Relaxed structures: NiCu3Al4

The amount of In in NiCu3Al4 was varied, by putting it in place of one Al atom (14-fold site) in cells of 32, 16 and 8 atoms. In each cell the atoms and the lattice relaxed.

NiCu3Al4 (P4/mmm), relaxed in PBE (SIESTA):
{"group": "P4/mmm", "cell": {"a": 2.953, "c": 11.835}, "sites": [["Al", "2g", 0, 0, 0.1174], ["Al", "2g", 0, 0, 0.3727], ["Cu", "1d", 0.5, 0.5, 0.5], ["Cu", "2h", 0.5, 0.5, 0.2468], ["Ni", "1c", 0.5, 0.5, 0]]}

In substituting for Al (14-fold site) in NiCu3Al4 (P4/mmm), 6.25% In, relaxed in PBEsol (VASP):
{"group": "I4mm", "cell": {"a": 5.869, "c": 23.799}, "sites": [["Al", "2a", 0, 0, 0.1836], ["Al", "2a", 0, 0, 0.3175], ["Al", "2a", 0, 0, 0.4381], ["Al", "2a", 0, 0, 0.5554], ["Al", "2a", 0, 0, 0.6931], ["Al", "2a", 0, 0, 0.8118], ["Al", "2a", 0, 0, 0.9421], ["Al", "4b", 0, 0.5, 0.0576], ["Al", "4b", 0, 0.5, 0.1866], ["Al", "4b", 0, 0.5, 0.3142], ["Al", "4b", 0, 0.5, 0.4407], ["Cu", "8c", 0.2305, 0.2305, 0.6257], ["Cu", "8c", 0.2391, 0.2391, 0.2506], ["Cu", "8c", 0.2432, 0.2432, 0.8766], ["In", "2a", 0, 0, 0.0623], ["Ni", "8c", 0.242, 0.242, 0.4966]]}

In substituting for Al (14-fold site) in NiCu3Al4 (P4/mmm), 12.5% In, relaxed in PBEsol (VASP):
16
Lattice="0 4.2377 0 0 0 -4.2377 -11.6127 -2.1188 2.1188" pbc="T T T"
Ni -11.443 0 -2.119
Cu -8.701 0 -2.119
Cu -5.835 0 -2.119
Cu -3.044 0 -2.119
Al -10.153 2.119 -2.119
Al -7.274 2.119 -2.119
Al -4.399 2.119 -2.119
Al -1.332 2.119 -2.119
Al -10.179 0 0
Al -7.285 0 0
Al -4.441 0 0
In -1.407 0 0
Ni -11.443 2.119 0
Cu -8.701 2.119 0
Cu -5.835 2.119 0
Cu -3.044 2.119 0

In substituting for Al (14-fold site) in NiCu3Al4 (P4/mmm), 25% In, relaxed in PBEsol (VASP):
8
Lattice="0 -2.1379 2.1379 0 2.1379 2.1379 -11.7608 0 0" pbc="T T T"
Al -10.236 0 0
Al -7.37 0 0
Al -4.544 0 0
In -1.401 0 0
Ni -11.453 0 2.138
Cu -8.777 0 2.138
Cu -5.938 0 2.138
Cu -3.204 0 2.138

In substituting for Al (14-fold site) in NiCu3Al4 (P4/mmm), 25% In, relaxed in PBE (SIESTA):
8
Lattice="0 -2.16 2.16 0 2.16 2.16 -11.9217 0 0" pbc="T T T"
Al -10.355 0 0
Al -7.472 0 0
Al -4.627 0 0
In -1.422 0 0
Ni -11.57 0 2.16
Cu -8.882 0 2.16
Cu -6.033 0 2.16
Cu -3.286 0 2.16
